Monoclinic K2Na2SnO4 from first principles

This crystal was built from K2Li2PbO4 (C2/m) by replacing Li by Na, then replacing Pb by Sn.

How was it computed?
HSE06: hybrid DFT (our DFT code), gave the structure
r2SCAN: meta-GGA DFT (our DFT code), relaxed for itself
SevenNet-l3i5+D3(BJ): machine-learned potential, relaxed for itself

Computing times, on virtual CPUs of a shared AMD EPYC server
Method | k-points | One run
HSE06 (our DFT code) | 8×8×4 | 49 s on 4 CPUs
r2SCAN (our DFT code) | 8×8×4 | 63 s on 1 CPU
SCAN (VASP) | 8×8×4 | not given
TASK (VASP) | 8×8×4 | not given
r2SCAN50 (VASP) | 4×4×3 | not given
G0W0@r2SCAN (VASP) | 5×5×2 | not given
evGW0@r2SCAN (VASP) | 3×3×2 | not given
SevenNet-l3i5+D3(BJ) | n/a | under 1 s on 1 CPU
One run is the wall time to compute the 9-atom cell from scratch, at fixed geometry with those k-points, plus any analysis of its bands, orbitals and charges, which differs between methods.

Where are the atoms?
The crystal is monoclinic (C2/m). Its primitive cell in POSCAR format:
K2Na2SnO4
1.0
0 -3.4045 0
-6.6069 1.7022 1.8448
4.184 0 -7.5507
Na O K Sn
2 4 2 1
Direct
0.6435 0.287 0.9015
0.3565 0.713 0.0985
0.8101 0.6202 0.8913
0.1899 0.3798 0.1087
0.4395 0.8789 0.7844
0.5605 0.1211 0.2156
0.8176 0.6351 0.4302
0.1824 0.3649 0.5698
0 0 0

What does the calculation predict?
Property | HSE06 | r2SCAN | SevenNet-l3i5+D3(BJ)
Band gap (eV) | 2.72 | 1.71 | n/a
Formation energy (eV/atom) | −1.431 | −1.609 | −1.576
Volume per atom (Å³) | 15.95 | 15.89 | 16.01
Bulk modulus (GPa) | n/a | n/a | 50
Harmonic-mean electron mass (m_e) | n/a | 0.389 | n/a
Shear modulus (GPa) | n/a | n/a | 32

In HSE06 the gap is direct. The self-consistent evGW0@r2SCAN in the program VASP gives a band gap of 2.94 eV. r2SCAN50 typically makes a semiconductor's gap 2.2 eV too wide. The hybrid r2SCAN50 in the program VASP disagrees on the band gap, giving 5.73 eV. TASK in the program VASP disagrees on the band gap, giving 3.62 eV.

What is known of its stability?
At 0 K, HSE06 finds no imaginary vibration at the zone centre.